Relaxed structures: PdPtSn

In PdPtSn, one Sn atom in 9 (next to 6 Pd and 3 Pt) was replaced by Al, Zn or Bi. All runs used one cell of 27 atoms, in which the atoms and the lattice relaxed.

Al substituting for Sn (next to 6 Pd and 3 Pt) in PdPtSn (P-62m), 1 in 9, relaxed in r2SCAN:
{"group": "P-6", "cell": {"a": 7.116, "c": 10.63}, "sites": [["Al", "1e", "2/3", "1/3", 0], ["Pd", "3k", 0.0016, 0.6118, 0.5], ["Pd", "6l", 0.3925, 0.3829, 0.1624], ["Pt", "3j", 0.3004, 0.0163, 0], ["Pt", "6l", 0.0007, 0.275, 0.3305], ["Sn", "1b", 0, 0, 0.5], ["Sn", "1c", "1/3", "2/3", 0], ["Sn", "2g", 0, 0, 0.1586], ["Sn", "2h", "1/3", "2/3", 0.3294], ["Sn", "2i", "2/3", "1/3", 0.3316]]}

Al substituting for Sn (next to 6 Pd and 3 Pt) in PdPtSn (P-62m), 1 in 9, relaxed in PBEsol (doubtful: it relaxed to a cell whose proportions differ from the given one's by over 8%):
{"group": "P-6", "cell": {"a": 7.342, "c": 9.63}, "sites": [["Al", "1e", "2/3", "1/3", 0], ["Pd", "3k", 0.3752, 0.3741, 0.5], ["Pd", "6l", 0.3765, 0.3715, 0.1627], ["Pt", "3j", 0.3099, 0.0144, 0], ["Pt", "6l", 0.0007, 0.2915, 0.3318], ["Sn", "1b", 0, 0, 0.5], ["Sn", "1c", "1/3", "2/3", 0], ["Sn", "2g", 0, 0, 0.1617], ["Sn", "2h", "1/3", "2/3", 0.3318], ["Sn", "2i", "2/3", "1/3", 0.3283]]}

Zn substituting for Sn (next to 6 Pd and 3 Pt) in PdPtSn (P-62m), 1 in 9, relaxed in r2SCAN:
{"group": "P-6", "cell": {"a": 7.302, "c": 9.971}, "sites": [["Pd", "3k", 0.3811, 0.3791, 0.5], ["Pd", "6l", 0.3799, 0.3766, 0.1628], ["Pt", "3j", 0.3001, 0.0094, 0], ["Pt", "6l", 0.0001, 0.2866, 0.3321], ["Sn", "1b", 0, 0, 0.5], ["Sn", "1c", "1/3", "2/3", 0], ["Sn", "2g", 0, 0, 0.1614], ["Sn", "2h", "1/3", "2/3", 0.3317], ["Sn", "2i", "2/3", "1/3", 0.3246], ["Zn", "1e", "2/3", "1/3", 0]]}

Zn substituting for Sn (next to 6 Pd and 3 Pt) in PdPtSn (P-62m), 1 in 9, relaxed in PBEsol:
{"group": "P-6", "cell": {"a": 7.414, "c": 9.383}, "sites": [["Pd", "3k", 0.3745, 0.3715, 0.5], ["Pd", "6l", 0.3725, 0.3707, 0.1631], ["Pt", "3j", 0.3053, 0.0092, 0], ["Pt", "6l", 0.0001, 0.2944, 0.3325], ["Sn", "1b", 0, 0, 0.5], ["Sn", "1c", "1/3", "2/3", 0], ["Sn", "2g", 0, 0, 0.1631], ["Sn", "2h", "1/3", "2/3", 0.3325], ["Sn", "2i", "2/3", "1/3", 0.3229], ["Zn", "1e", "2/3", "1/3", 0]]}

Bi substituting for Sn (next to 6 Pd and 3 Pt) in PdPtSn (P-62m), 1 in 9, relaxed in r2SCAN:
{"group": "P-6", "cell": {"a": 7.31, "c": 10.248}, "sites": [["Bi", "1e", "2/3", "1/3", 0], ["Pd", "3k", 0.0004, 0.6229, 0.5], ["Pd", "6l", 0.0067, 0.6257, 0.1715], ["Pt", "3j", 0.0081, 0.2839, 0], ["Pt", "6l", 0.2886, 0.0013, 0.3344], ["Sn", "1b", 0, 0, 0.5], ["Sn", "1c", "1/3", "2/3", 0], ["Sn", "2g", 0, 0, 0.1702], ["Sn", "2h", "1/3", "2/3", 0.3362], ["Sn", "2i", "2/3", "1/3", 0.3355]]}

Bi substituting for Sn (next to 6 Pd and 3 Pt) in PdPtSn (P-62m), 1 in 9, relaxed in PBEsol:
{"group": "P-6", "cell": {"a": 7.394, "c": 9.734}, "sites": [["Bi", "1e", "2/3", "1/3", 0], ["Pd", "3k", 0.001, 0.6289, 0.5], ["Pd", "6l", 0.0053, 0.631, 0.171], ["Pt", "3j", 0.0072, 0.2913, 0], ["Pt", "6l", 0.2947, 0.0014, 0.3336], ["Sn", "1b", 0, 0, 0.5], ["Sn", "1c", "1/3", "2/3", 0], ["Sn", "2g", 0, 0, 0.1693], ["Sn", "2h", "1/3", "2/3", 0.3352], ["Sn", "2i", "2/3", "1/3", 0.3357]]}
